Relaxed structures: Pt5Cu

In Pt5Cu, every Cu atom was replaced by Rh or Au. Each began in the structure of Pt5Cu, and the atoms and the lattice relaxed within its symmetry.

Pt5Cu (P-62m), relaxed in SCAN+rVV10 (VASP):
{"group": "P-62m", "cell": {"a": 4.667, "c": 4.55}, "sites": [["Cu", "1a", 0, 0, 0], ["Pt", "2c", "1/3", "2/3", 0], ["Pt", "3g", 0, 0.3351, 0.5]]}

Pt5Rh (P-62m), relaxed in r2SCAN (our DFT code):
{"group": "P-62m", "cell": {"a": 4.728, "c": 4.695}, "sites": [["Pt", "2c", "1/3", "2/3", 0], ["Pt", "3g", 0, 0.3313, 0.5], ["Rh", "1a", 0, 0, 0]]}

Pt5Rh (P-62m), relaxed in SCAN+rVV10 (VASP):
{"group": "P-62m", "cell": {"a": 4.657, "c": 4.67}, "sites": [["Pt", "2c", "1/3", "2/3", 0], ["Pt", "3g", 0, 0.3312, 0.5], ["Rh", "1a", 0, 0, 0]]}

Pt5Rh (P-62m), relaxed in HSE06 (our DFT code):
{"group": "P-62m", "cell": {"a": 4.679, "c": 4.745}, "sites": [["Pt", "2c", "1/3", "2/3", 0], ["Pt", "3g", 0, 0.3324, 0.5], ["Rh", "1a", 0, 0, 0]]}

Pt5Au (P-62m), relaxed in HSE06 (our DFT code):
{"group": "P-62m", "cell": {"a": 4.769, "c": 4.758}, "sites": [["Au", "1a", 0, 0, 0], ["Pt", "2c", "1/3", "2/3", 0], ["Pt", "3g", 0, 0.3425, 0.5]]}

Pt5Au (P-62m), held on the lattice of Pt5Cu, relaxed in HSE06 (our DFT code):
{"group": "P-62m", "cell": {"a": 4.713, "c": 4.609}, "sites": [["Au", "1a", 0, 0, 0], ["Pt", "2c", "1/3", "2/3", 0], ["Pt", "3g", 0, 0.3398, 0.5]]}
